Relaxed structures: HfS2

One point defect at a time was put into HfS2: S interstitial; H interstitial. The perfect cell has 27 atoms. Its lattice was held, and the atoms relaxed.

A neutral S interstitial in HfS2 (P-3m1), 27-atom cell, relaxed in PBE+D3(BJ) (GPAW):
28
Lattice="0 6.2469 5.7577 -5.41 3.1235 -5.7577 -5.41 -3.1235 5.7577" pbc="T T T"
S -4.01 3.282 -1.825
S -5.37 1.007 -1.452
S -1.809 1.005 -1.536
S -9.007 1.109 -1.524
S -7.173 4.236 -1.427
S -5.388 7.328 -1.427
Hf -7.187 0.058 -0.088
Hf -3.577 0.041 0.067
Hf -5.494 3.131 0.153
S -7.267 2.084 1.385
S -3.523 2.191 1.426
S -5.357 5.249 1.47
S -8.391 1.942 3.933
S -5.318 1.174 4.222
S -3.58 4.223 4.335
S -7.101 4.257 4.305
Hf -7.326 0.138 5.47
Hf -5.43 -3.007 5.68
Hf -3.654 0.07 5.68
Hf -5.367 3.187 5.825
Hf -1.784 3.186 5.754
Hf -9.001 3.303 5.911
S -5.486 -0.924 7.077
S -8.981 5.362 7.142
S -7.202 2.066 7.183
S -3.575 2.108 7.23
S -5.409 5.279 7.24
S -1.746 5.276 7.23

A neutral H interstitial in HfS2 (P-3m1), 27-atom cell, spin-polarized, relaxed in PBE+D3(BJ) (GPAW):
{"group": "R3m", "cell": {"a": 10.82, "c": 17.273}, "sites": [["H", "3a", 0, 0, 0.2843], ["Hf", "9b", 0.2171, 0.4341, 0.1135], ["Hf", "9b", 0.2215, 0.1107, 0.7765], ["Hf", "9b", 0.2218, 0.4436, 0.7724], ["S", "3a", 0, 0, 0.0222], ["S", "3a", 0, 0, 0.3635], ["S", "3a", 0, 0, 0.6915], ["S", "9b", 0.1082, 0.2164, 0.1948], ["S", "9b", 0.1093, 0.5546, 0.5267], ["S", "9b", 0.1105, 0.221, 0.5269], ["S", "18c", 0.0023, 0.3354, 0.0245]]}
